Relaxed structures: Sn3GeO4

Hydrostatic pressure was applied to Sn3GeO4. The atoms and the lattice relaxed at each pressure.

Sn3GeO4 (Cm), at 1.5 GPa, relaxed in rev-vdW-DF2 (VASP):
{"group": "Cm", "cell": {"a": 4.881, "b": 4.63, "c": 11.518, "beta": 91.18}, "sites": [["Ge", "2a", 0.0396, 0.5, 0.2733], ["O", "2a", 0.0187, 0.5, 0.9539], ["O", "2a", 0.0391, 0, 0.8226], ["O", "2a", 0.4287, 0.5, 0.3136], ["O", "2a", 0.48, 0, 0.4406], ["Sn", "2a", 0.0809, 0, 0.0113], ["Sn", "2a", 0.4387, 0.5, 0.4993], ["Sn", "2a", 0.4743, 0, 0.7685]]}

Sn3GeO4 (Cm), at 3 GPa, relaxed in rev-vdW-DF2 (VASP):
{"group": "Cm", "cell": {"a": 4.837, "b": 4.626, "c": 11.278, "beta": 90.44}, "sites": [["Ge", "2a", 0.0219, 0.5, 0.2711], ["O", "2a", 0.0245, 0.5, 0.9557], ["O", "2a", 0.0445, 0, 0.8219], ["O", "2a", 0.4081, 0.5, 0.3139], ["O", "2a", 0.4336, 0, 0.4393], ["Sn", "2a", 0.0786, 0, 0.0142], ["Sn", "2a", 0.4893, 0, 0.7667], ["Sn", "2a", 0.4996, 0.5, 0.5003]]}

Sn3GeO4 (Cm), at 6 GPa, relaxed in rev-vdW-DF2 (VASP):
{"group": "Cm", "cell": {"a": 4.742, "b": 4.585, "c": 11.019, "beta": 90.77}, "sites": [["Ge", "2a", 0.0205, 0.5, 0.2679], ["O", "2a", 0.0272, 0.5, 0.9568], ["O", "2a", 0.037, 0, 0.8208], ["O", "2a", 0.415, 0.5, 0.3121], ["O", "2a", 0.4395, 0, 0.4403], ["Sn", "2a", 0.0681, 0, 0.0177], ["Sn", "2a", 0.4949, 0, 0.7637], ["Sn", "2a", 0.4979, 0.5, 0.5039]]}
